Relaxed structures: CaY3Al8

In CaY3Al8, one Al atom in 32 (site 3 of 4) was replaced by Ni or Ga. All runs used one cell of 48 atoms, in which the atoms and the lattice relaxed.

CaY3Al8 (R3m), relaxed in HSE06:
{"group": "R3m", "cell": {"a": 5.583, "c": 27.33}, "sites": [["Al", "3a", 0, 0, 0.3122], ["Al", "3a", 0, 0, 0.8121], ["Al", "9b", 0.0012, 0.5006, 0.0633], ["Al", "9b", 0.1675, 0.3351, 0.8945], ["Ca", "3a", 0, 0, 0.9998], ["Y", "3a", 0, 0, 0.124], ["Y", "3a", 0, 0, 0.4995], ["Y", "3a", 0, 0, 0.6256]]}

Ni substituting for Al (site 3 of 4) in CaY3Al8 (R3m), 1 in 32, relaxed in r2SCAN:
48
Lattice="5.5286 -3.1919 9.0653 0.0019 -6.4264 -9.0815 5.5663 3.2116 -9.0815" pbc="T T T"
Y 2.785 -4.821 -13.613
Al 5.563 -3.206 -13.037
Al 4.174 -4.012 -10.803
Al 6.948 -4.012 -10.804
Al 5.481 -1.505 -10.826
Ca 8.321 -1.592 -9.087
Al 5.482 0.047 -8.588
Al 2.78 -4.818 -8.516
Al 8.32 -4.808 -8.526
Y 5.552 -3.199 -7.966
Al 1.392 -5.62 -6.214
Al 4.153 -5.61 -6.219
Al 6.937 -5.599 -6.225
Al 9.701 -5.6 -6.227
Al 2.781 -3.214 -6.214
Al 8.321 -3.199 -6.218
Al 4.182 -0.797 -6.218
Al 6.938 -0.793 -6.213
Al 5.563 1.596 -6.218
Y 0.006 -3.216 -4.557
Y 5.553 -3.198 -4.534
Y 8.329 1.609 -4.534
Al 5.537 -6.409 -3.971
Al 2.774 -1.607 -3.956
Al 8.412 -1.644 -3.891
Y 2.765 -4.809 -3.379
Y 8.321 -4.803 -3.397
Y 5.563 0.001 -3.381
Al 4.139 -7.222 -1.732
Al 6.929 -7.213 -1.735
Al 5.541 -4.792 -1.732
Al 1.26 -2.387 -1.744
Al 4.165 -2.404 -1.722
Al 7.047 -2.424 -1.711
Ni 9.711 -2.394 -1.742
Al 8.405 -0.072 -1.711
Al 2.777 -0.001 -1.722
Ca 5.53 -9.611 -0.009
Ca 8.306 -4.803 -0.009
Ca 5.554 0.006 -0.005
Al 5.54 -3.194 0.556
Y 5.536 -6.409 1.103
Y 2.762 -1.601 1.115
Y 8.313 -1.587 1.117
Al 4.147 -4 2.864
Al 6.916 -3.994 2.855
Al 5.534 -1.601 2.856
Y 5.536 -3.198 5.684

Ni substituting for Al (site 3 of 4) in CaY3Al8 (R3m), 1 in 32, relaxed in PBEsol:
48
Lattice="5.4925 -3.1711 9.0125 0.0018 -6.3891 -9.0302 5.5341 3.193 -9.0302" pbc="T T T"
Y 2.771 -4.794 -13.536
Al 5.53 -3.187 -12.964
Al 5.44 -1.493 -10.769
Al 4.149 -3.988 -10.743
Al 6.906 -3.988 -10.744
Ca 8.269 -1.58 -9.036
Al 2.764 -4.79 -8.467
Al 8.269 -4.78 -8.478
Al 5.442 0.052 -8.541
Y 5.519 -3.178 -7.92
Al 1.383 -5.587 -6.179
Al 4.127 -5.577 -6.184
Al 6.894 -5.565 -6.191
Al 9.641 -5.566 -6.194
Al 2.764 -3.196 -6.179
Al 8.27 -3.179 -6.183
Al 4.157 -0.791 -6.184
Al 6.896 -0.787 -6.178
Al 5.53 1.587 -6.184
Y 0.007 -3.198 -4.533
Y 5.519 -3.178 -4.509
Y 8.278 1.6 -4.509
Al 5.502 -6.37 -3.95
Al 2.757 -1.597 -3.934
Al 8.368 -1.637 -3.869
Y 2.746 -4.78 -3.362
Y 8.269 -4.772 -3.382
Y 5.53 0.001 -3.365
Al 4.112 -7.179 -1.724
Al 6.885 -7.169 -1.728
Al 5.507 -4.763 -1.724
Al 1.245 -2.367 -1.739
Al 4.138 -2.389 -1.714
Al 7.01 -2.413 -1.699
Ni 9.651 -2.378 -1.731
Al 8.361 -0.073 -1.699
Al 2.76 -0.001 -1.713
Ca 5.495 -9.552 -0.01
Ca 8.253 -4.774 -0.01
Ca 5.52 0.007 -0.007
Al 5.506 -3.173 0.552
Y 5.498 -6.368 1.098
Y 2.744 -1.593 1.111
Y 8.261 -1.575 1.112
Al 4.121 -3.975 2.847
Al 6.872 -3.968 2.836
Al 5.499 -1.59 2.84
Y 5.499 -3.177 5.648

Ni substituting for Al (site 3 of 4) in CaY3Al8 (R3m), 1 in 32, relaxed in HSE06:
48
Lattice="5.536 -3.1962 9.0828 0.0021 -6.4412 -9.1013 5.5793 3.2188 -9.1013" pbc="T T T"
Y 2.791 -4.831 -13.642
Al 5.575 -3.212 -13.066
Al 5.487 -1.501 -10.857
Al 4.183 -4.021 -10.831
Al 6.963 -4.021 -10.831
Ca 8.339 -1.595 -9.108
Al 5.493 0.049 -8.607
Al 2.786 -4.829 -8.534
Al 8.336 -4.816 -8.546
Y 5.561 -3.207 -7.985
Al 1.396 -5.632 -6.224
Al 4.16 -5.621 -6.23
Al 6.95 -5.609 -6.237
Al 9.718 -5.61 -6.239
Al 2.787 -3.223 -6.224
Al 8.337 -3.204 -6.228
Al 4.192 -0.798 -6.228
Al 6.952 -0.794 -6.223
Al 5.576 1.598 -6.228
Y 0.009 -3.225 -4.578
Y 5.563 -3.205 -4.545
Y 8.346 1.615 -4.545
Al 5.545 -6.421 -3.981
Al 2.779 -1.611 -3.965
Al 8.44 -1.653 -3.894
Y 2.77 -4.819 -3.387
Y 8.333 -4.818 -3.41
Y 5.571 0.003 -3.39
Al 1.253 -2.391 -1.756
Al 4.143 -7.235 -1.741
Al 6.941 -7.227 -1.744
Al 5.549 -4.8 -1.741
Al 4.173 -2.408 -1.73
Al 7.066 -2.429 -1.719
Ni 9.728 -2.397 -1.749
Al 8.425 -0.074 -1.719
Al 2.783 -0.001 -1.73
Ca 5.539 -9.626 -0.011
Ca 8.317 -4.814 -0.011
Ca 5.563 0.008 -0.007
Al 5.548 -3.2 0.556
Y 5.546 -6.422 1.1
Y 2.767 -1.601 1.117
Y 8.323 -1.585 1.123
Al 4.153 -4.007 2.873
Al 6.926 -4 2.862
Al 5.541 -1.603 2.864
Y 5.548 -3.196 5.691

Ga substituting for Al (site 3 of 4) in CaY3Al8 (R3m), 1 in 32, relaxed in r2SCAN:
48
Lattice="5.5755 -3.219 9.0888 -0.0003 -6.4276 -9.0849 5.5663 3.2141 -9.0849" pbc="T T T"
Y 2.782 -4.82 -13.616
Y 8.354 -4.824 -13.612
Y 5.566 0.001 -13.61
Al 5.565 -3.21 -13.047
Al 4.17 -4.015 -10.805
Al 6.965 -4.021 -10.805
Al 5.575 -1.603 -10.799
Ca 5.571 -6.431 -9.078
Ca 2.788 -1.599 -9.085
Ca 5.562 3.206 -9.085
Al 2.783 -4.821 -8.511
Al 8.357 -4.831 -8.51
Al 5.58 -0.008 -8.51
Y 5.57 -3.213 -7.961
Al 1.398 -5.621 -6.214
Al 4.172 -5.623 -6.212
Al 6.971 -5.625 -6.211
Al 9.743 -5.626 -6.21
Al 2.783 -3.221 -6.214
Al 8.36 -3.226 -6.205
Al 4.181 -0.8 -6.218
Al 6.957 -0.803 -6.212
Al 5.567 1.6 -6.218
Y 5.572 -3.216 -4.528
Al 5.574 -6.432 -3.961
Al 2.779 -1.608 -3.962
Al 8.349 -1.607 -3.959
Y 2.785 -4.822 -3.378
Y 8.359 -4.818 -3.373
Y 5.564 0.002 -3.381
Al 4.178 -7.242 -1.719
Al 6.97 -7.238 -1.719
Al 5.577 -4.818 -1.719
Al 1.393 -2.42 -1.714
Al 4.182 -2.415 -1.72
Al 6.953 -2.408 -1.723
Ga 9.754 -2.417 -1.719
Al 2.779 0.003 -1.72
Al 8.345 0.003 -1.723
Ca 2.792 -4.826 0.01
Al 5.579 -3.216 0.575
Y 5.575 -6.433 1.126
Y 2.785 -1.61 1.124
Y 8.361 -1.613 1.118
Al 4.19 -4.02 2.88
Al 6.961 -4.018 2.875
Al 5.574 -1.618 2.874
Y 5.569 -3.224 5.712

Ga substituting for Al (site 3 of 4) in CaY3Al8 (R3m), 1 in 32, relaxed in PBEsol:
48
Lattice="5.5419 -3.1996 9.0351 -0.0004 -6.3904 -9.0316 5.534 3.1956 -9.0316" pbc="T T T"
Y 2.766 -4.792 -13.536
Y 8.304 -4.796 -13.532
Y 5.533 0.001 -13.53
Al 5.533 -3.191 -12.97
Al 4.146 -3.992 -10.742
Al 6.924 -3.997 -10.742
Al 5.54 -1.592 -10.737
Ca 2.772 -1.589 -9.032
Ca 5.53 3.187 -9.032
Al 2.767 -4.793 -8.461
Al 8.308 -4.801 -8.46
Al 5.544 -0.005 -8.462
Y 5.537 -3.194 -7.911
Al 1.39 -5.588 -6.178
Al 4.147 -5.59 -6.176
Al 6.93 -5.592 -6.175
Al 9.685 -5.592 -6.174
Al 2.767 -3.202 -6.178
Al 8.31 -3.206 -6.17
Al 4.157 -0.795 -6.181
Al 6.916 -0.797 -6.176
Al 5.534 1.59 -6.181
Y 5.539 -3.196 -4.501
Al 5.54 -6.394 -3.938
Al 2.763 -1.598 -3.938
Al 8.303 -1.598 -3.935
Y 2.768 -4.793 -3.361
Y 8.31 -4.789 -3.357
Y 5.532 0.001 -3.364
Al 4.153 -7.199 -1.71
Al 6.928 -7.195 -1.709
Al 5.544 -4.79 -1.71
Al 1.382 -2.404 -1.705
Al 4.157 -2.4 -1.71
Al 6.915 -2.395 -1.712
Ga 9.696 -2.403 -1.711
Al 2.763 0.003 -1.71
Al 8.299 0.002 -1.712
Ca 2.774 -4.797 0.009
Ca 5.539 -0.003 0.006
Al 5.545 -3.197 0.571
Y 5.541 -6.395 1.123
Y 2.768 -1.601 1.121
Y 8.311 -1.603 1.114
Al 4.165 -3.996 2.862
Al 6.919 -3.994 2.857
Al 5.541 -1.608 2.857
Y 5.536 -3.205 5.675

Ga substituting for Al (site 3 of 4) in CaY3Al8 (R3m), 1 in 32, relaxed in HSE06:
48
Lattice="5.5875 -3.2259 9.1062 -0.0003 -6.4406 -9.102 5.5775 3.2206 -9.102" pbc="T T T"
Y 2.787 -4.83 -13.64
Y 8.371 -4.834 -13.636
Y 5.577 0 -13.634
Al 5.576 -3.216 -13.072
Al 4.178 -4.024 -10.83
Al 6.98 -4.029 -10.829
Al 5.588 -1.607 -10.822
Ca 5.583 -6.444 -9.095
Ca 2.794 -1.603 -9.102
Ca 5.574 3.213 -9.102
Al 2.789 -4.831 -8.525
Al 8.375 -4.841 -8.524
Al 5.593 -0.009 -8.524
Y 5.581 -3.22 -7.978
Al 1.402 -5.632 -6.222
Al 4.18 -5.634 -6.22
Al 6.987 -5.636 -6.218
Al 9.762 -5.637 -6.218
Al 2.789 -3.229 -6.222
Al 8.377 -3.234 -6.213
Al 4.191 -0.801 -6.226
Al 6.97 -0.804 -6.22
Al 5.578 1.602 -6.226
Y 5.583 -3.223 -4.534
Al 5.585 -6.445 -3.969
Al 2.785 -1.611 -3.97
Al 8.365 -1.609 -3.968
Y 2.791 -4.832 -3.382
Y 8.377 -4.829 -3.377
Y 5.574 0.002 -3.386
Al 4.186 -7.258 -1.727
Al 6.985 -7.253 -1.726
Al 5.589 -4.827 -1.727
Al 1.397 -2.426 -1.72
Al 4.191 -2.42 -1.727
Al 6.965 -2.413 -1.731
Ga 9.775 -2.423 -1.728
Al 2.785 0.004 -1.728
Al 8.361 0.005 -1.731
Ca 2.799 -4.836 0.01
Al 5.591 -3.222 0.578
Y 5.587 -6.446 1.126
Y 2.791 -1.614 1.124
Y 8.378 -1.617 1.118
Al 4.2 -4.028 2.889
Al 6.974 -4.026 2.884
Al 5.586 -1.623 2.884
Y 5.582 -3.23 5.725
